Relaxed structures: MgSiO3

In MgSiO3, every Si atom was replaced by Ti or Sn. Each began in the structure of MgSiO3, and the atoms and the lattice relaxed within its symmetry.

MgTiO3 (R-3), held on the lattice of MgSiO3, relaxed in PBEsol:
{"group": "R-3", "cell": {"a": 4.746, "c": 13.59}, "sites": [["Mg", "6c", 0, 0, 0.3513], ["O", "18f", 0.0108, 0.6991, 0.7522], ["Ti", "6c", 0, 0, 0.1449]]}
